Relaxed structures: Co3Si

In Co3Si, every Co atom was replaced by Cr, Mn or Ni. Each began in the structure of Co3Si, and the atoms and the lattice relaxed within its symmetry.

Co3Si (Fm-3m), spin-polarized, relaxed in optB88-vdW (VASP):
{"group": "Fm-3m", "cell": {"a": 5.569}, "sites": [["Co", "4a", 0, 0, 0], ["Co", "8c", 0.25, 0.25, 0.25], ["Si", "4b", 0, 0, 0.5]]}

Co3Si (Fm-3m), spin-polarized, relaxed in HISS (our DFT code):
{"group": "Fm-3m", "cell": {"a": 5.67}, "sites": [["Co", "4a", 0, 0, 0], ["Co", "8c", 0.25, 0.25, 0.25], ["Si", "4b", 0, 0, 0.5]]}

Cr3Si (Fm-3m), spin-polarized, relaxed in optB88-vdW (VASP) (doubtful):
{"group": "Fm-3m", "cell": {"a": 5.707}, "sites": [["Cr", "4a", 0, 0, 0], ["Cr", "8c", 0.25, 0.25, 0.25], ["Si", "4b", 0, 0, 0.5]]}

Cr3Si (Fm-3m), held on the lattice of Co3Si, spin-polarized, relaxed in r2SCAN (our DFT code) (doubtful):
{"group": "Fm-3m", "cell": {"a": 5.541}, "sites": [["Cr", "4a", 0, 0, 0], ["Cr", "8c", 0.25, 0.25, 0.25], ["Si", "4b", 0, 0, 0.5]]}

Cr3Si (Fm-3m), held on the lattice of Co3Si, spin-polarized, relaxed in PBEsol (our DFT code):
{"group": "Fm-3m", "cell": {"a": 5.508}, "sites": [["Cr", "4a", 0, 0, 0], ["Cr", "8c", 0.25, 0.25, 0.25], ["Si", "4b", 0, 0, 0.5]]}
